Tetragonal As2TaNb3Ge4Sb2 from first principles

As2TaNb3Ge4Sb2 was modelled from BiNb2Ge2Sb (P4mm; itself made from TiGeSb by substitution) by replacing 25% of the Nb by Ta in an ordered pattern, then replacing Bi by As.

Structure relaxed by PBEsol in the program VASP. Also run on that structure: r2SCAN+rVV10 (VASP). Relaxed separately: the machine-learned potential SevenNet-l3i5.

Computing times, on virtual CPUs of a shared server
Method | k-points | One run
PBEsol (VASP) | 6×6×6 | 3.2 min on 4 CPUs
r2SCAN+rVV10 (VASP) | 6×6×6 | 16 min on 4 CPUs
SevenNet-l3i5 | n/a | under 1 s on 1 CPU
One run is the wall time to compute the 12-atom cell from scratch, at fixed geometry with those k-points, plus any analysis of its bands, orbitals and charges, which differs between methods.

The density of states is a broadened average over interpolated bands, and can be 20% or more from the value at the Fermi level itself.

Formation energy (eV/atom): PBEsol gives −0.416, SevenNet-l3i5 gives −0.346
Volume per atom (Å³): PBEsol gives 17.69, SevenNet-l3i5 gives 18.43
Bulk modulus (GPa): SevenNet-l3i5 gives 152
Density of states within 0.4 eV of E_F (states/eV per atom): PBEsol gives 0.28, r2SCAN+rVV10 gives 0.24

It has no band gap in PBEsol.

At 0 K, SevenNet-l3i5 finds no imaginary vibration in a supercell of 48 atoms.

The crystal is tetragonal (I4mm). Its primitive cell in POSCAR format:
As2TaNb3Ge4Sb2
1.0
-3.6227 0 -3.6227
3.6227 0 -3.6227
0 -8.0863 3.6227
Ge Ta Nb Sb As
4 1 3 2 2
Direct
0.251 0.7511 0.0021
0.7511 0.251 0.0021
0.7511 0.7511 0.0021
0.251 0.251 0.0021
0.3757 0.3757 0.7514
0.8756 0.8756 0.7512
0.1268 0.6268 0.2536
0.6268 0.1268 0.2536
0.3034 0.8034 0.6067
0.8034 0.3034 0.6067
0.1919 0.1919 0.3839
0.6922 0.6922 0.3844